Computed properties of HfSc3Ti4P4 (I4mm)

HfSc3Ti4P4 was derived from ScTiP (P4/nmm) by replacing 25% of the Sc by Hf in an ordered pattern.

How was it computed?
The geometry is from r2SCAN (500 eV cutoff) under symmetry constraints. Values from PBEsol and the machine-learned potential MACE-MPA-0 follow a separate relaxation.

Computing times, on virtual CPUs of a shared Intel Xeon server
Method | k-points | One run
r2SCAN | 6×6×6 | 2.2 min on 1 CPU
PBEsol | 6×6×6 | 65 s on 1 CPU
r2SCAN+SOC | 6×6×6 | 1.9 min on 2 CPUs
MACE-MPA-0 | n/a | under 1 s on 1 CPU
One run is the wall time to compute the 12-atom cell from scratch, at fixed geometry with those k-points, plus any analysis of its bands, orbitals and charges, which differs between methods.

The formation energy's elemental references include orthorhombic P. The density of states is a broadened average over interpolated bands, and can be 20% or more from the value at the Fermi level itself.

Where are the atoms?
The crystal is tetragonal (I4mm). Its primitive cell in POSCAR format:
HfSc3Ti4P4
1.0
-3.7167 3.7167 0
-3.7167 -3.7167 0
3.7167 0 7.1268
P Hf Sc Ti
4 1 3 4
Direct
0.1208 0.1208 0.7415
0.6229 0.6229 0.7458
0.3786 0.8786 0.2571
0.8786 0.3786 0.2571
0.9283 0.9283 0.3567
0.4291 0.4291 0.3583
0.5697 0.0697 0.6394
0.0697 0.5697 0.6394
0.0011 0.0011 0.0012
0.5001 0.5001 0.0012
0.0011 0.5001 0.0012
0.5001 0.0011 0.0012

What does the calculation predict?
Formation energy (eV/atom): r2SCAN gives −1.248, PBEsol gives −1.227, MACE-MPA-0 gives −1.152
Volume per atom (Å³): r2SCAN gives 16.41, PBEsol gives 15.95, MACE-MPA-0 gives 16.26
Bulk modulus (GPa): PBEsol gives 141, MACE-MPA-0 gives 140
Density of states within 0.4 eV of E_F (states/eV per atom): r2SCAN gives 0.67, PBEsol gives 0.72
Shear modulus (GPa): PBEsol gives 85, MACE-MPA-0 gives 80

It has no band gap in r2SCAN, and the states at the Fermi level are mainly Ti d and Sc d.

What is known of its stability?
At 0 K, r2SCAN finds no imaginary vibration at the zone centre.